Relaxed structures: InAu2BiSb2

One point defect at a time was put into InAu2BiSb2: Sb vacancy (10-fold site); Au vacancy (8-fold site). The perfect cell has 24 atoms. Its lattice was held, and the atoms relaxed.

A neutral Sb vacancy (10-fold site) in InAu2BiSb2 (R3m), 24-atom cell, relaxed in PBE (VASP):
{"group": "R3m", "cell": {"a": 9.281, "c": 26.332}, "sites": [["Au", "3a", 0, 0, 0.4999], ["Au", "3a", 0, 0, 0.9763], ["Au", "9b", 0.0035, 0.5018, 0.4975], ["Au", "9b", 0.1759, 0.3518, 0.3496], ["Bi", "3a", 0, 0, 0.6197], ["Bi", "9b", 0.1907, 0.3814, 0.9611], ["In", "3a", 0, 0, 0.124], ["In", "9b", 0.0146, 0.5073, 0.1226], ["Sb", "3a", 0, 0, 0.8676], ["Sb", "9b", 0.0079, 0.504, 0.8743], ["Sb", "9b", 0.1807, 0.3614, 0.7069]]}

A neutral Au vacancy (8-fold site) in InAu2BiSb2 (R3m), 24-atom cell, relaxed in PBE (VASP):
{"group": "R3m", "cell": {"a": 9.281, "c": 26.332}, "sites": [["Au", "3a", 0, 0, 0.5133], ["Au", "9b", 0.0135, 0.5068, 0.9879], ["Au", "9b", 0.1692, 0.3384, 0.845], ["Bi", "3a", 0, 0, 0.1105], ["Bi", "9b", 0.001, 0.5005, 0.1185], ["In", "3a", 0, 0, 0.6284], ["In", "9b", 0.0563, 0.5281, 0.6308], ["Sb", "3a", 0, 0, 0.3656], ["Sb", "3a", 0, 0, 0.8726], ["Sb", "9b", 0.0028, 0.5014, 0.377], ["Sb", "9b", 0.0033, 0.5017, 0.8783]]}
